Orthorhombic Li4Br2IClF4 from first principles

This crystal was derived from Cs2BrClF2 (I4mm) by replacing 50% of the Cl by I in an ordered pattern, then replacing Cs by Li.

r2SCAN: meta-GGA DFT (our DFT code), gave the structure
HSE06: hybrid DFT (our DFT code), at the r2SCAN geometry

Computing times, on virtual CPUs of a shared AMD EPYC server
Method | k-points | One run
r2SCAN (our DFT code) | 6×6×6 | 96 s on 1 CPU
r2SCAN+SOC (our DFT code) | 6×6×6 | 1.8 min on 2 CPUs
DD-PBE0 (VASP) | 3×3×3 | not given
HSE06 (our DFT code) | 4×4×4 | 74 s on 2 CPUs
One run is the wall time to compute the 12-atom cell from scratch, at fixed geometry with those k-points, plus any analysis of its bands, orbitals and charges, which differs between methods. One run of DD-PBE0 (VASP) leaves out the run for its permittivity. Semilocal runs correct the energies, forces and stresses of HSE06 (our DFT code) for a coarse k-mesh, and a single run's time leaves them out.

An atom moved by 1.1 Å as the cell relaxed, so its bonds may not be those that it was built with. The cell's proportions changed by 69% as it relaxed. A machine-learned potential finds that this structure, once disturbed, distorts and gains at least 81 meV per atom. Relaxed with PBEsol (VASP) in place of PBEsol (our DFT code), this cell has proportions that differ by 4%, so its geometry is uncertain. Spin-orbit coupling is left out of the properties listed below, though the crystal holds I. The formation energy's elemental references include the Br2 molecule and the I2 molecule. The HSE06 k-mesh is coarse, which can put its gap about 0.05 eV off.

The crystal is orthorhombic (Amm2). Its primitive cell in extended XYZ format, in Å:
12
Lattice="2.7693 2.7693 0 3.507 -3.507 0 -1.3847 -1.3847 -11.1673" pbc="T T T"
F 1.385 1.385 -0.817
F 1.754 -1.754 -0.757
F 3.138 -0.369 -2.688
F 0 0 -2.721
I 3.138 -0.369 -5.394
Cl 0 0 -7.284
Br 3.138 -0.369 -7.869
Br 0 0 -9.436
Li 0 0 -0.858
Li 3.138 -0.369 -0.759
Li 1.385 1.385 -2.735
Li 1.754 -1.754 -2.619

Property | r2SCAN | HSE06
Band gap (eV) | 1.23 | 2.11
Formation energy (eV/atom) | −1.967 | n/a
Volume per atom (Å³) | 18.08 | n/a
Harmonic-mean electron mass (m_e) | 2.050 | 1.994

In r2SCAN the gap is direct; the valence edge is mainly I p and Br p; the conduction edge is mainly Br p and I p. In VASP, PBEsol gives a band gap of 1.05 eV (while in our DFT code it gives 0.97 eV). The hybrid DD-PBE0 in the program VASP disagrees on the band gap, giving 3.79 eV. Local-orbital LDA in the program SIESTA has no result, as it relaxes the crystal to another structure. The machine-learned potential SevenNet-l3i5 has no result, as it relaxes the crystal to another structure.

At 0 K, r2SCAN finds it unstable, with imaginary vibration at the zone centre (down to 214i cm⁻¹).